Computed properties of Ta2V2CN3 (Pm)

Ta2V2CN3 was built from Ta2W2CN3 (Pm; itself made from WN by substitution) by replacing W by V.

Method
r2SCAN: meta-GGA DFT (our DFT code), gave the structure
PBEsol: plane-wave DFT (our DFT code), relaxed for itself

Computing times, on virtual CPUs of a shared AMD EPYC server
Method | k-points | One run
r2SCAN (our DFT code) | 7×12×7 | 1.9 min on 1 CPU
PBEsol (our DFT code) | 7×12×7 | 65 s on 1 CPU
LAK (VASP) | 7×12×7 | not given
HSE06 (our DFT code) | 6×10×6 | 83 s on 4 CPUs
PBEsol+DMFT (w2dynamics) | 12×8×8 | not given
One run is the wall time to compute the 8-atom cell from scratch, at fixed geometry with those k-points, plus any analysis of its bands, orbitals and charges, which differs between methods. DMFT's k-points and times are for primitive cells, which can have fewer atoms, and one run covers its bands and all the iterations of its loop.

The formation energy's elemental references include diamond-cubic C. The resistivity is only the part that phonons cause in a perfect, ordered crystal, by the Boltzmann equation with harmonic phonons and no thermal expansion. In tests, half of 74 compounds measured 1.1 to 2 times r2SCAN's value, or 1.2 to 2.1 times PBEsol's, in part from their defects. A quarter measured more, carbides often several times as much, and a few about a third less than was computed. Spin-orbit coupling is left out, and can matter with Ta: in tests with Ta, W, Re, Ir and Pt, leaving it out put the resistivity 4 to 36% low. The mean over directions is the inverse of the mean conductivity, and is near a polycrystal's value.

Structure
The crystal is monoclinic (Pm). Its primitive cell in JSON:
{"lattice_angstrom": [[5.691, 0.0, -0.1159], [0.0, 2.884, 0.0], [-2.8993, 0.0, 4.8759]], "species": ["C", "N", "N", "N", "Ta", "Ta", "V", "V"], "fractional": [[0.0952, 0.5, 0.9297], [0.3345, 0.0, 0.6684], [0.5769, 0.5, 0.4063], [0.8261, 0.0, 0.1649], [0.7472, 0.0, 0.7551], [0.003, 0.5, 0.4975], [0.2553, 0.0, 0.2424], [0.495, 0.5, 0.0023]]}

Properties
Property | r2SCAN | PBEsol
Formation energy (eV/atom) | −1.052 | −1.048
Volume per atom (Å³) | 9.88 | 9.73
Resistivity from phonons at 300 K (mean over directions), in μΩ cm | 36.5 | 28.1
Bulk modulus (GPa) | n/a | 338

It has no band gap in r2SCAN, and the states at the Fermi level are mainly V d and Ta d. It has none in HSE06 either. Dynamical mean-field theory (PBEsol+DMFT in w2dynamics; U = 5.8 eV and J = 0.64 eV on V d; a static U of 6 eV on N p) describes the paramagnet at 600 K. Such results depend on U and J, and some true Mott insulators stay metals. The paramagnet is a Fermi liquid. It has a mass enhancement of 1.2 and no large unscreened d moment.

Stability
At 0 K, r2SCAN finds no imaginary vibration in a supercell of 128 atoms.